Relaxed structures: KTaO3

In KTaO3, one O atom in 24 was replaced by S, Cl or Se. All runs used one cell of 40 atoms, in which the atoms and the lattice relaxed.

S substituting for O in KTaO3 (Pm-3m), 1 in 24, relaxed in r2SCAN:
40
Lattice="7.9199 0 0.0003 0 7.9358 -0.0003 0.0004 -0.0003 8.5548" pbc="T T T"
S 1.98 1.98 0.025
O 1.983 5.949 0.201
O 5.942 5.949 0.155
Ta 5.944 5.95 2.009
Ta 1.984 5.945 2.055
O 5.942 0.003 2.171
O 5.942 3.961 2.17
O 3.975 5.951 2.241
O 7.911 5.951 2.241
O 3.967 1.982 2.276
O 7.917 1.982 2.276
O 1.982 3.983 2.345
O 1.982 7.916 2.347
Ta 1.984 1.976 2.357
Ta 5.943 1.981 2.394
O 5.942 1.982 4.236
O 1.981 1.981 4.302
K 3.997 4.002 4.278
K 7.891 4.001 4.28
K 3.997 7.898 4.279
K 7.89 7.899 4.281
O 5.942 5.949 4.408
O 1.983 5.95 4.403
Ta 1.99 1.99 6.234
Ta 1.984 5.957 6.238
O 3.979 1.981 6.264
O 7.902 1.981 6.268
O 1.981 3.969 6.338
Ta 5.944 5.948 6.256
O 1.981 7.928 6.339
O 5.94 3.978 6.44
O 5.94 7.919 6.439
O 0.003 5.947 6.496
O 3.961 5.948 6.497
Ta 5.949 1.981 6.576
O 5.945 1.981 8.432
K 4.035 4.038 8.549
K 7.853 4.04 8.549
K 4.036 7.859 8.549
K 7.852 7.857 8.549

S substituting for O in KTaO3 (Pm-3m), 1 in 24, relaxed in r2SCAN+rVV10:
40
Lattice="7.9089 0 0.0003 0 7.9237 0 0.0003 0 8.4733" pbc="T T T"
S 1.977 1.978 0.024
K 4.027 4.031 -0.001
O 5.934 5.94 0.132
O 1.98 5.941 0.172
Ta 1.98 5.94 2.038
Ta 5.934 5.941 1.996
O 5.934 0.002 2.147
O 5.934 3.956 2.147
O 3.967 5.94 2.213
O 7.901 5.941 2.213
Ta 1.983 1.978 2.333
O 3.961 1.979 2.25
O 7.906 1.979 2.25
O 1.98 3.978 2.318
O 1.98 7.904 2.32
Ta 5.937 1.979 2.353
O 5.935 1.979 4.204
K 3.992 3.996 4.242
K 7.878 3.996 4.242
K 3.993 7.885 4.242
K 7.877 7.886 4.243
O 1.976 1.979 4.261
O 1.98 5.94 4.351
O 5.934 5.94 4.35
Ta 1.987 1.979 6.18
O 3.976 1.978 6.209
O 7.892 1.979 6.212
Ta 1.98 5.941 6.197
Ta 5.934 5.941 6.211
O 1.98 3.963 6.282
O 1.98 7.917 6.281
O 5.933 3.971 6.382
O 0.003 5.94 6.437
O 3.957 5.94 6.437
O 5.933 7.91 6.382
Ta 5.941 1.979 6.51
O 5.935 1.979 8.379
K 7.842 4.033 8.473
K 4.028 7.849 8.472
K 7.841 7.848 8.472

Cl substituting for O in KTaO3 (Pm-3m), 1 in 24, relaxed in r2SCAN:
{"group": "P4mm", "cell": {"a": 7.919, "c": 8.571}, "sites": [["Cl", "1a", 0, 0, 0.0076], ["K", "4d", 0.2564, 0.2564, 0.497], ["K", "4d", 0.259, 0.259, 0.9957], ["O", "1a", 0, 0, 0.5076], ["O", "1b", 0.5, 0.5, 0.0206], ["O", "1b", 0.5, 0.5, 0.5209], ["O", "2c", 0, 0.5, 0.0213], ["O", "2c", 0, 0.5, 0.5165], ["O", "4e", 0, 0.249, 0.7459], ["O", "4e", 0, 0.2497, 0.2682], ["O", "4f", 0.2498, 0.5, 0.762], ["O", "4f", 0.2506, 0.5, 0.2623], ["Ta", "1a", 0, 0, 0.2875], ["Ta", "1a", 0, 0, 0.728], ["Ta", "1b", 0.5, 0.5, 0.2371], ["Ta", "1b", 0.5, 0.5, 0.7365], ["Ta", "2c", 0, 0.5, 0.239], ["Ta", "2c", 0, 0.5, 0.7326]]}

Cl substituting for O in KTaO3 (Pm-3m), 1 in 24, relaxed in PBEsol:
{"group": "P4mm", "cell": {"a": 7.916, "c": 8.483}, "sites": [["Cl", "1a", 0, 0, 0.0076], ["K", "4d", 0.2565, 0.2565, 0.4977], ["K", "4d", 0.2589, 0.2589, 0.9965], ["O", "1a", 0, 0, 0.5076], ["O", "1b", 0.5, 0.5, 0.0182], ["O", "1b", 0.5, 0.5, 0.5185], ["O", "2c", 0, 0.5, 0.0182], ["O", "2c", 0, 0.5, 0.5147], ["O", "4e", 0, 0.249, 0.7465], ["O", "4e", 0, 0.2497, 0.2673], ["O", "4f", 0.25, 0.5, 0.7622], ["O", "4f", 0.2505, 0.5, 0.2619], ["Ta", "1a", 0, 0, 0.2863], ["Ta", "1a", 0, 0, 0.7293], ["Ta", "1b", 0.5, 0.5, 0.2387], ["Ta", "1b", 0.5, 0.5, 0.7383], ["Ta", "2c", 0, 0.5, 0.2401], ["Ta", "2c", 0, 0.5, 0.7351]]}

Cl substituting for O in KTaO3 (Pm-3m), 1 in 24, relaxed in r2SCAN+rVV10:
{"group": "P4mm", "cell": {"a": 7.91, "c": 8.474}, "sites": [["Cl", "1a", 0, 0, 0.0075], ["K", "4d", 0.2563, 0.2563, 0.4982], ["K", "4d", 0.2589, 0.2589, 0.997], ["O", "1a", 0, 0, 0.5075], ["O", "1b", 0.5, 0.5, 0.0182], ["O", "1b", 0.5, 0.5, 0.5183], ["O", "2c", 0, 0.5, 0.0181], ["O", "2c", 0, 0.5, 0.5147], ["O", "4e", 0, 0.249, 0.7464], ["O", "4e", 0, 0.2497, 0.2674], ["O", "4f", 0.25, 0.5, 0.7619], ["O", "4f", 0.2505, 0.5, 0.2617], ["Ta", "1a", 0, 0, 0.2864], ["Ta", "1a", 0, 0, 0.7289], ["Ta", "1b", 0.5, 0.5, 0.2385], ["Ta", "1b", 0.5, 0.5, 0.7378], ["Ta", "2c", 0, 0.5, 0.24], ["Ta", "2c", 0, 0.5, 0.7349]]}

Se substituting for O in KTaO3 (Pm-3m), 1 in 24, relaxed in r2SCAN:
40
Lattice="7.9074 0.0002 -0.0001 0.0002 7.9074 -0.0001 -0.0001 -0.0001 8.8636" pbc="T T T"
K 4.079 4.083 0.046
K 7.781 4.077 0.046
K 4.073 7.785 0.046
K 7.784 7.789 0.046
O 5.931 5.935 0.311
Ta 5.929 5.934 2.137
O 5.929 0.017 2.313
O 5.929 3.943 2.311
O 0.012 5.933 2.313
O 3.938 5.933 2.311
O 3.962 1.979 2.417
O 7.896 1.979 2.412
O 1.975 3.966 2.417
O 1.975 7.9 2.412
Ta 1.971 1.975 2.484
Ta 5.925 1.98 2.597
Ta 1.976 5.93 2.597
O 1.973 1.977 4.426
O 5.93 1.98 4.416
O 1.976 5.935 4.416
K 3.97 3.975 4.497
K 7.885 3.976 4.496
O 5.928 5.932 4.511
K 3.972 7.889 4.496
K 7.883 7.888 4.495
Ta 1.97 1.974 6.399
O 3.968 1.978 6.434
O 7.89 1.979 6.436
O 1.974 3.973 6.434
Ta 5.928 5.933 6.351
O 1.975 7.894 6.436
O 5.929 3.981 6.633
O 3.976 5.933 6.633
O 7.881 5.933 6.631
O 5.929 7.885 6.631
Ta 5.924 1.979 6.792
Ta 1.974 5.928 6.792
O 5.925 1.979 8.618
O 1.974 5.93 8.618
Se 1.98 1.985 8.861

Se substituting for O in KTaO3 (Pm-3m), 1 in 24, relaxed in PBEsol:
40
Lattice="7.8989 0 0 0 7.8989 0 0 0 8.8022" pbc="T T T"
K 4.065 4.07 0.045
K 7.778 4.07 0.045
K 4.066 7.783 0.045
K 7.778 7.782 0.045
O 5.922 5.926 0.279
Ta 5.922 5.926 2.116
O 5.922 0.014 2.289
O 5.922 3.939 2.289
O 0.01 5.926 2.289
O 3.935 5.926 2.289
O 3.957 1.977 2.393
O 7.886 1.977 2.393
O 1.972 3.962 2.393
O 1.972 7.891 2.393
Ta 1.973 1.977 2.462
Ta 5.922 1.977 2.567
Ta 1.972 5.927 2.567
O 1.972 1.976 4.396
O 5.922 1.977 4.394
O 1.972 5.926 4.394
K 3.969 3.973 4.465
K 7.875 3.973 4.465
O 5.922 5.926 4.472
K 3.969 7.879 4.465
K 7.875 7.88 4.465
Ta 5.922 5.926 6.319
Ta 1.974 1.978 6.357
O 3.964 1.977 6.396
O 7.879 1.977 6.397
O 1.972 3.968 6.396
O 1.972 7.884 6.397
O 5.921 3.974 6.59
O 3.97 5.926 6.59
O 7.873 5.926 6.59
O 5.922 7.878 6.59
Ta 5.923 1.977 6.747
Ta 1.972 5.927 6.747
O 5.922 1.977 8.583
O 1.972 5.927 8.583
Se 1.971 1.976 8.801

Se substituting for O in KTaO3 (Pm-3m), 1 in 24, relaxed in r2SCAN+rVV10:
40
Lattice="7.8962 -0.0003 0.0002 -0.0003 7.8962 0.0002 0.0002 0.0002 8.7391" pbc="T T T"
K 4.054 4.059 0.049
K 7.781 4.071 0.049
K 4.066 7.785 0.049
K 7.773 7.777 0.05
O 5.915 5.919 0.249
Ta 5.917 5.922 2.088
O 5.918 0.01 2.26
O 5.918 3.939 2.263
O 0.005 5.922 2.26
O 3.934 5.922 2.263
Ta 1.978 1.982 2.44
O 3.955 1.975 2.365
O 7.883 1.975 2.375
O 1.971 3.959 2.365
O 1.97 7.888 2.375
Ta 5.926 1.974 2.528
Ta 1.97 5.93 2.528
O 1.974 1.979 4.365
O 5.916 1.974 4.355
K 3.975 3.979 4.426
K 7.868 3.977 4.428
O 1.969 5.921 4.355
K 3.972 7.872 4.428
K 7.87 7.875 4.43
O 5.92 5.925 4.451
Ta 1.982 1.987 6.311
Ta 5.922 5.926 6.299
O 3.964 1.976 6.355
O 7.873 1.976 6.35
O 1.972 3.968 6.355
O 1.971 7.877 6.35
O 5.918 3.97 6.557
O 3.965 5.922 6.557
O 7.871 5.922 6.559
O 5.918 7.875 6.559
Ta 5.929 1.979 6.71
Ta 1.975 5.934 6.71
O 5.927 1.976 8.551
O 1.972 5.931 8.551
Se 1.96 1.964 8.735
